Relaxed structures: InN

One point defect at a time was put into InN: N vacancy; In vacancy; In interstitial. The perfect cell has 36 atoms. Its lattice was held, and the atoms relaxed.

A neutral In interstitial in InN (P63mc), 36-atom cell, relaxed in PBEsol (VASP):
37
Lattice="0 6.1294 5.716 -5.3082 3.0647 -5.716 -5.3082 -3.0647 5.716" pbc="T T T"
N -3.493 2.017 -3.585
N -7.065 2.077 -3.556
N -5.331 5.079 -3.556
N -5.364 0.888 -1.019
N -3.451 4.201 -1.019
N -1.692 0.977 -0.866
N -8.866 0.995 -0.755
N -5.295 7.181 -0.755
In -3.505 2.024 -0.741
N -6.989 4.035 -0.651
In -7.057 1.964 -0.206
In -5.23 5.13 -0.206
In -4.74 2.737 1.399
N -5.252 -1.029 2.132
N -6.865 2.028 2.061
N -5.189 4.931 2.061
N -8.792 5.076 2.079
N -1.735 5.062 2.132
In -8.773 1.083 2.587
In -5.324 7.056 2.587
In -1.77 1.022 2.903
In -7.086 4.091 2.86
N -3.611 2.085 3.134
In -5.406 0.765 3.208
In -3.365 4.3 3.208
N -7.031 4.06 5.014
N -5.358 0.943 5.286
N -3.496 4.168 5.286
In -3.498 2.019 5.575
In -8.809 5.086 5.645
In -7.127 2.022 5.711
In -5.314 5.161 5.711
In -5.327 -1.117 5.75
In -1.696 5.172 5.75
In -6.985 4.033 8.409
In -5.246 1.014 8.485
In -3.501 4.036 8.485
